Relaxed structures: Ti3Ge

In Ti3Ge, a fraction x of the Ti atoms was replaced by Nb. Every composition used one cell of 8 atoms with 6 of these sites, and the atoms and the lattice relaxed.

Ti3Ge (Cmcm), relaxed in PBEsol:
{"group": "Cmcm", "cell": {"a": 5.986, "b": 9.131, "c": 4.548}, "sites": [["Ge", "4c", 0, 0.3286, 0.25], ["Ti", "4c", 0, 0.1316, 0.75], ["Ti", "8g", 0.2241, 0.4032, 0.75]]}

Ti3Ge (Cmcm), relaxed in r2SCAN+D3(BJ)-ATM:
{"group": "Cmcm", "cell": {"a": 6.056, "b": 9.165, "c": 4.547}, "sites": [["Ge", "4c", 0, 0.3281, 0.25], ["Ti", "4c", 0, 0.1302, 0.75], ["Ti", "8g", 0.223, 0.4032, 0.75]]}

Ti3Ge (Cmcm), relaxed in HSE06:
{"group": "Cmcm", "cell": {"a": 6.105, "b": 9.155, "c": 4.54}, "sites": [["Ge", "4c", 0, 0.3277, 0.25], ["Ti", "4c", 0, 0.1286, 0.75], ["Ti", "8g", 0.2214, 0.4032, 0.75]]}

Ti3Ge (Cmcm), relaxed in HSE12s:
{"group": "Cmcm", "cell": {"a": 6.105, "b": 9.147, "c": 4.533}, "sites": [["Ge", "4c", 0, 0.3283, 0.25], ["Ti", "4c", 0, 0.1286, 0.75], ["Ti", "8g", 0.2216, 0.4029, 0.75]]}

Ti2NbGe (P21/m), relaxed in PBEsol:
{"group": "P2_1/m", "cell": {"a": 5.471, "b": 4.595, "c": 5.521, "beta": 113.59}, "sites": [["Ge", "2e", 0.324, 0.25, 0.66], ["Nb", "2e", 0.3732, 0.25, 0.1658], ["Ti", "2e", 0.1299, 0.75, 0.8671], ["Ti", "2e", 0.1774, 0.75, 0.3761]]}

Ti2NbGe (P21/m), relaxed in r2SCAN+D3(BJ)-ATM:
{"group": "P2_1/m", "cell": {"a": 5.523, "b": 4.599, "c": 5.537, "beta": 113.34}, "sites": [["Ge", "2e", 0.322, 0.25, 0.6603], ["Nb", "2e", 0.3751, 0.25, 0.1674], ["Ti", "2e", 0.129, 0.75, 0.8665], ["Ti", "2e", 0.177, 0.75, 0.375]]}

Ti2NbGe (P21/m), relaxed in HSE06:
{"group": "P2_1/m", "cell": {"a": 5.52, "b": 4.584, "c": 5.563, "beta": 113.09}, "sites": [["Ge", "2e", 0.339, 0.75, 0.6793], ["Nb", "2e", 0.1696, 0.25, 0.3784], ["Ti", "2e", 0.134, 0.25, 0.8716], ["Ti", "2e", 0.3743, 0.75, 0.1763]]}

Ti2NbGe (P21/m), relaxed in HSE12s:
{"group": "P2_1/m", "cell": {"a": 5.54, "b": 4.578, "c": 5.543, "beta": 113.08}, "sites": [["Ge", "2e", 0.3392, 0.75, 0.6788], ["Nb", "2e", 0.168, 0.25, 0.3771], ["Ti", "2e", 0.1337, 0.25, 0.8708], ["Ti", "2e", 0.3749, 0.75, 0.178]]}

TiNb2Ge (Cmcm), relaxed in PBEsol:
{"group": "Cmcm", "cell": {"a": 5.967, "b": 9.339, "c": 4.673}, "sites": [["Ge", "4c", 0, 0.3395, 0.25], ["Nb", "8g", 0.2316, 0.3937, 0.75], ["Ti", "4c", 0, 0.1307, 0.75]]}

TiNb2Ge (Cmcm), relaxed in r2SCAN+D3(BJ)-ATM:
{"group": "Cmcm", "cell": {"a": 6.011, "b": 9.394, "c": 4.678}, "sites": [["Ge", "4c", 0, 0.338, 0.25], ["Nb", "8g", 0.2315, 0.394, 0.75], ["Ti", "4c", 0, 0.1314, 0.75]]}

TiNb2Ge (Cmcm), relaxed in HSE06:
{"group": "Cmcm", "cell": {"a": 6.03, "b": 9.423, "c": 4.655}, "sites": [["Ge", "4c", 0, 0.337, 0.25], ["Nb", "8g", 0.2305, 0.3935, 0.75], ["Ti", "4c", 0, 0.1313, 0.75]]}

TiNb2Ge (Cmcm), relaxed in HSE12s:
{"group": "Cmcm", "cell": {"a": 6.026, "b": 9.417, "c": 4.652}, "sites": [["Ge", "4c", 0, 0.3369, 0.25], ["Nb", "8g", 0.2304, 0.3937, 0.75], ["Ti", "4c", 0, 0.1317, 0.75]]}

TiNb5Ge2 (Amm2), relaxed in PBEsol:
{"group": "Amm2", "cell": {"a": 4.678, "b": 5.997, "c": 9.398}, "sites": [["Ge", "2a", 0, 0, 0.3432], ["Ge", "2b", 0.5, 0, 0.6562], ["Nb", "2a", 0, 0, 0.8687], ["Nb", "4d", 0, 0.2386, 0.6067], ["Nb", "4e", 0.5, 0.2366, 0.3931], ["Ti", "2b", 0.5, 0, 0.1322]]}

TiNb5Ge2 (Amm2), relaxed in r2SCAN+D3(BJ)-ATM:
{"group": "Amm2", "cell": {"a": 4.686, "b": 6.034, "c": 9.458}, "sites": [["Ge", "2a", 0, 0, 0.3421], ["Ge", "2b", 0.5, 0, 0.6571], ["Nb", "2a", 0, 0, 0.8683], ["Nb", "4d", 0, 0.2387, 0.6066], ["Nb", "4e", 0.5, 0.2369, 0.3933], ["Ti", "2b", 0.5, 0, 0.1328]]}

TiNb5Ge2 (Amm2), relaxed in HSE06:
{"group": "Amm2", "cell": {"a": 4.668, "b": 6.048, "c": 9.469}, "sites": [["Ge", "2a", 0, 0, 0.3414], ["Ge", "2b", 0.5, 0, 0.6579], ["Nb", "2a", 0, 0, 0.8685], ["Nb", "4d", 0, 0.2381, 0.6067], ["Nb", "4e", 0.5, 0.2369, 0.3929], ["Ti", "2b", 0.5, 0, 0.1327]]}

TiNb5Ge2 (Amm2), relaxed in HSE12s:
{"group": "Amm2", "cell": {"a": 4.667, "b": 6.038, "c": 9.468}, "sites": [["Ge", "2a", 0, 0, 0.3416], ["Ge", "2b", 0.5, 0, 0.6578], ["Nb", "2a", 0, 0, 0.8683], ["Nb", "4d", 0, 0.2381, 0.6068], ["Nb", "4e", 0.5, 0.237, 0.3929], ["Ti", "2b", 0.5, 0, 0.133]]}

Nb3Ge (Cmcm), relaxed in PBEsol:
{"group": "Cmcm", "cell": {"a": 6.028, "b": 9.443, "c": 4.693}, "sites": [["Ge", "4c", 0, 0.3469, 0.25], ["Nb", "4c", 0, 0.1325, 0.75], ["Nb", "8g", 0.2422, 0.3932, 0.75]]}

Nb3Ge (Cmcm), relaxed in r2SCAN+D3(BJ)-ATM:
{"group": "Cmcm", "cell": {"a": 6.046, "b": 9.511, "c": 4.712}, "sites": [["Ge", "4c", 0, 0.3466, 0.25], ["Nb", "4c", 0, 0.1326, 0.75], ["Nb", "8g", 0.2423, 0.3929, 0.75]]}

Nb3Ge (Cmcm), relaxed in HSE06:
{"group": "Cmcm", "cell": {"a": 6.057, "b": 9.512, "c": 4.7}, "sites": [["Ge", "4c", 0, 0.3454, 0.25], ["Nb", "4c", 0, 0.1328, 0.75], ["Nb", "8g", 0.2424, 0.3936, 0.75]]}

Nb3Ge (Cmcm), relaxed in HSE12s:
{"group": "Cmcm", "cell": {"a": 6.041, "b": 9.517, "c": 4.7}, "sites": [["Ge", "4c", 0, 0.3458, 0.25], ["Nb", "4c", 0, 0.1328, 0.75], ["Nb", "8g", 0.2426, 0.3933, 0.75]]}
